Relaxed structures: Pd8Si2P

One point defect at a time was put into Pd8Si2P: Si vacancy; Pd-on-Si antisite; C interstitial. The perfect cell has 33 atoms. Its lattice was held, and the atoms relaxed.

Pd8Si2P (P-1), relaxed in r2SCAN:
{"group": "P-1", "cell": {"a": 4.021, "b": 5.596, "c": 7.611, "alpha": 106.51, "beta": 105.32, "gamma": 90.0}, "sites": [["P", "1a", 0, 0, 0], ["Pd", "2i", 0.0916, 0.4412, 0.1835], ["Pd", "2i", 0.1644, 0.9693, 0.3291], ["Pd", "2i", 0.2912, 0.6832, 0.5822], ["Pd", "2i", 0.469, 0.2127, 0.9379], ["Si", "2i", 0.3193, 0.2963, 0.6384]]}

Pd8Si2P (P-1), relaxed in PBEsol:
{"group": "P-1", "cell": {"a": 4.021, "b": 5.538, "c": 7.536, "alpha": 106.56, "beta": 105.47, "gamma": 90.0}, "sites": [["P", "1a", 0, 0, 0], ["Pd", "2i", 0.0929, 0.4405, 0.1853], ["Pd", "2i", 0.1629, 0.9681, 0.3257], ["Pd", "2i", 0.2925, 0.6873, 0.585], ["Pd", "2i", 0.4707, 0.2156, 0.9412], ["Si", "2i", 0.319, 0.2954, 0.638]]}

A neutral Si vacancy in Pd8Si2P (P-1), 33-atom cell, relaxed in r2SCAN:
32
Lattice="1.6472 -4.0209 -5.3485 7.3405 2.0105 -0.0027 -1.6472 -8.0418 5.3485" pbc="T T T"
Pd 4.154 -1.948 -3.662
Pd 2.247 -4.058 -3.022
Pd 6.697 -6.067 -2.365
Pd 6.665 -1.953 -2.332
Pd 4.82 -4.049 -1.927
Pd 4.782 -8.038 -1.687
Si 3.177 -6.011 -1.66
Si 3.215 -2.002 -1.541
Pd 0.791 -6.008 -1.217
Pd 0.819 -10.046 -1.132
Pd 0.866 -2.035 -1.138
Pd 2.464 -7.981 -0.16
Pd 2.533 -4.078 -0.227
Pd 2.414 0.005 -0.1
P 7.343 -6.009 -0.029
P 0.027 -4.005 0.011
P 7.316 1.965 0.014
Pd 4.915 -2.147 0.132
Pd 4.866 -9.984 0.224
Pd 4.84 -5.98 0.152
Pd 6.536 -8.001 1.132
Pd 6.428 -0.025 1.063
Pd 6.594 -4.046 1.153
Si 4.182 -8.026 1.635
Si 4.226 -4.018 1.606
Pd 2.568 -2.086 1.62
Pd 2.528 -6.019 1.759
Pd 0.616 -8.039 2.432
Pd 0.582 -3.984 2.381
Pd 5.085 -6.047 2.989
Pd 3.137 -8.025 3.753
Si 1.511 -6.062 3.868

A neutral Si vacancy in Pd8Si2P (P-1), 33-atom cell, relaxed in PBEsol:
32
Lattice="1.633 -4.0209 -5.2921 7.2628 2.0104 -0.0071 -1.633 -8.0417 5.2921" pbc="T T T"
Pd 4.101 -1.949 -3.647
Pd 2.235 -4.055 -2.994
Pd 6.62 -6.063 -2.347
Pd 6.586 -1.959 -2.314
Pd 4.79 -4.044 -1.914
Pd 4.748 -8.042 -1.647
Si 3.141 -6.013 -1.641
Si 3.178 -2.002 -1.527
Pd 0.762 -6.008 -1.216
Pd 0.791 -10.053 -1.129
Pd 0.834 -2.03 -1.129
Pd 2.41 -7.982 -0.164
Pd 2.485 -4.076 -0.231
Pd 2.385 0.004 -0.091
P 7.261 -6.011 -0.028
P 0.028 -4 0.012
P 7.239 1.961 0.007
Pd 4.814 -5.971 0.143
Pd 4.88 -2.146 0.13
Pd 4.834 -9.994 0.225
Pd 6.479 -8.001 1.131
Pd 6.358 -0.026 1.081
Pd 6.546 -4.043 1.152
Si 4.132 -8.023 1.606
Si 4.182 -4.021 1.583
Pd 2.533 -2.086 1.585
Pd 2.487 -6.016 1.715
Pd 0.622 -8.04 2.406
Pd 0.591 -3.985 2.352
Pd 5.018 -6.046 2.952
Pd 3.12 -8.025 3.728
Si 1.492 -6.06 3.826

A neutral Pd-on-Si antisite in Pd8Si2P (P-1), 33-atom cell, relaxed in r2SCAN:
33
Lattice="1.6472 -4.0209 -5.3485 7.3405 2.0105 -0.0027 -1.6472 -8.0418 5.3485" pbc="T T T"
Pd 5.959 -4.007 -3.962
Pd 4.142 -1.941 -3.622
Pd 2.257 -3.989 -2.978
Pd 6.646 -6.085 -2.352
Pd 6.593 -1.949 -2.288
Pd 4.744 -7.982 -1.748
Si 3.138 -6.04 -1.652
Pd 4.699 -4.108 -1.716
Si 3.225 -1.986 -1.485
Pd 4.748 0.04 -1.498
Pd 0.768 -6.044 -1.322
Pd 0.903 -2.083 -1.321
Pd 0.79 -9.992 -1.189
Pd 2.448 -4.14 -0.156
Pd 2.215 0.01 -0.163
Pd 2.454 -7.969 -0.134
P 7.258 -9.996 0.02
P 0.015 -8.027 -0.048
P 0.062 -4.077 -0.034
Pd 4.973 -2.208 0.149
Pd 4.892 -9.782 0.192
Pd 4.831 -6.053 0.203
Pd 6.872 -0.023 0.995
Pd 6.605 -4.101 1.107
Pd 6.598 -7.944 1.16
Si 4.227 -4.055 1.578
Pd 2.488 -2.081 1.603
Si 4.18 -7.994 1.716
Pd 2.558 -6.047 1.809
Pd 0.659 -8.008 2.41
Pd 0.575 -4.102 2.406
Pd 5.087 -6.033 3.032
Si 1.488 -6.06 3.899

A neutral Pd-on-Si antisite in Pd8Si2P (P-1), 33-atom cell, relaxed in PBEsol:
33
Lattice="1.633 -4.0209 -5.2921 7.2628 2.0104 -0.0071 -1.633 -8.0417 5.2921" pbc="T T T"
Pd 5.875 -4.004 -3.919
Pd 4.078 -1.951 -3.62
Pd 2.255 -3.988 -2.938
Pd 6.571 -6.073 -2.336
Pd 6.504 -1.958 -2.274
Pd 4.713 -7.989 -1.721
Pd 4.679 -4.103 -1.661
Si 3.112 -6.039 -1.627
Si 3.188 -1.989 -1.473
Pd 4.712 0.044 -1.471
Pd 0.746 -6.037 -1.321
Pd 0.86 -2.085 -1.301
Pd 0.766 -9.996 -1.194
Pd 2.409 -4.134 -0.156
Pd 2.18 0.003 -0.174
Pd 2.414 -7.967 -0.141
P 7.174 -10.009 0.022
P 0.014 -8.031 -0.048
P 0.059 -4.065 -0.033
Pd 4.847 -9.793 0.196
Pd 4.813 -6.065 0.2
Pd 4.942 -2.182 0.159
Pd 6.79 -0.017 1.015
Pd 6.552 -4.096 1.092
Pd 6.549 -7.96 1.152
Si 4.19 -4.057 1.547
Pd 2.455 -2.076 1.571
Si 4.136 -7.994 1.692
Pd 2.519 -6.043 1.763
Pd 0.662 -8.013 2.371
Pd 0.583 -4.098 2.37
Pd 5.022 -6.034 3
Si 1.468 -6.058 3.852

A neutral C interstitial in Pd8Si2P (P-1), 33-atom cell, relaxed in r2SCAN:
34
Lattice="1.6472 -4.0209 -5.3485 7.3405 2.0105 -0.0027 -1.6472 -8.0418 5.3485" pbc="T T T"
Si 5.867 -4.019 -3.686
Pd 4.053 -2.042 -3.659
Pd 2.22 -4.006 -2.821
Pd 6.748 -6.006 -2.339
Pd 6.655 -1.997 -2.346
Pd 4.843 -8.068 -1.691
Si 3.146 -6.02 -1.563
Pd 4.797 -3.981 -1.642
Si 3.215 -1.971 -1.505
Pd 0.869 -10.004 -1.158
Pd 0.859 -2.029 -1.177
Pd 0.828 -5.976 -1.121
Pd 2.489 -8.019 -0.179
Pd 2.586 0.002 -0.173
Pd 2.482 -3.967 -0.086
P 0.017 -7.967 0.001
P 0.034 -3.996 0.019
Pd 4.9 -6.014 0.108
Pd 4.762 -10.033 0.226
Pd 4.909 -1.959 0.194
C 0.746 -11.307 0.602
Pd 6.546 -3.982 1.139
Pd 6.534 -7.942 1.163
Pd 6.544 0.021 1.216
Si 4.182 -8.022 1.541
Si 4.227 -3.966 1.585
Pd 2.592 -6.013 1.653
Pd 2.569 -1.951 1.74
Pd 0.675 -7.969 2.352
Pd 0.66 -3.994 2.362
Pd 5.163 -5.981 2.84
Pd 3.203 -7.997 3.627
Si 1.523 -5.986 3.692
P 5.347 -6.302 5.063

A neutral C interstitial in Pd8Si2P (P-1), 33-atom cell, relaxed in PBEsol:
34
Lattice="1.633 -4.0209 -5.2921 7.2628 2.0104 -0.0071 -1.633 -8.0417 5.2921" pbc="T T T"
Si 5.807 -4.021 -3.655
Pd 4.001 -2.054 -3.641
Pd 2.192 -4.004 -2.794
Pd 6.659 -6.007 -2.315
Pd 6.568 -1.996 -2.312
Pd 4.809 -8.073 -1.656
Pd 4.752 -3.982 -1.609
Si 3.113 -6.021 -1.546
Si 3.183 -1.974 -1.486
Pd 0.83 -10.01 -1.161
Pd 0.833 -2.027 -1.172
Pd 0.8 -5.981 -1.125
Pd 2.437 -8.03 -0.187
Pd 2.544 0.006 -0.192
Pd 2.433 -3.969 -0.09
P 0.019 -7.969 0.004
P 0.03 -3.999 0.015
Pd 4.868 -6.012 0.104
Pd 4.722 -10.028 0.234
Pd 4.88 -1.959 0.195
C 0.756 -11.272 0.605
Pd 6.499 -3.986 1.143
Pd 6.473 -7.944 1.157
Pd 6.495 0.02 1.203
Si 4.128 -8.018 1.521
Pd 2.552 -6.017 1.609
Si 4.181 -3.967 1.559
Pd 2.521 -1.943 1.693
Pd 0.691 -7.981 2.318
Pd 0.667 -3.993 2.33
Pd 5.103 -5.985 2.804
Pd 3.197 -7.98 3.62
Si 1.504 -5.987 3.653
P 5.299 -6.297 5.014
